Crystal record: Cs2HgGeCl6 (Amm2)

The starting structure is that of CsGeCl3 (R3m), with 1/2 of the Ge replaced by Hg in one ordered arrangement.

How was it computed?
The DFT code relaxed the cell in PBEsol, with the DFT code's soft PAW datasets, plane waves to 420 eV, Gaussian smearing of 0.1 eV. A copy was also relaxed with the machine-learned potential PET-OMAD-S and r2SCAN.

Computing times, on virtual CPUs of a shared Intel Xeon (Granite Rapids) server
Method | k-points | One run
PBEsol | 3×6×6 | 95 s on 1 CPU
r2SCAN | 3×6×6 | 77 s on 1 CPU
PET-OMAD-S | n/a | under 1 s on 1 CPU
One run is the wall time to compute the 10-atom cell from scratch, at fixed geometry with those k-points, plus any analysis of its bands, orbitals and charges, which differs between methods.

The density of states is a broadened average over interpolated bands, and can be 20% or more from the value at the Fermi level itself.

Where are the atoms?
{"space_group": "Amm2 (No. 38)", "abc_angstrom": [10.462, 7.475, 7.504], "angles": [90, 90, 90], "sites": [["Cl", "4d", 0, 0.2504, 0.2552], ["Cl", "4c", 0.2522, 0, 0.5111], ["Cl", "4e", 0.5, 0.2347, 0.2738], ["Ge", "2b", 0.5, 0, 0.4907], ["Cs", "4c", 0.2444, 0, 0.0067], ["Hg", "2a", 0, 0, 0.5037]]}

What does the calculation predict?
Property | PBEsol | PET-OMAD-S | r2SCAN
Formation energy (eV/atom) | −1.339 | −1.324 | −1.482
Volume per atom (Å³) | 29.34 | 29.25 | 30.88
Bulk modulus (GPa) | n/a | 23 | n/a
Density of states at E_F (states/eV per atom) | 0.05 | n/a | n/a
Highest phonon at Γ (cm⁻¹) | 220 | 219 | n/a

It has no band gap in PBEsol, and the states at the Fermi level are mainly Cl p and Hg s.

What is known of its stability?
At 0 K, PBEsol finds no imaginary vibration at the zone centre.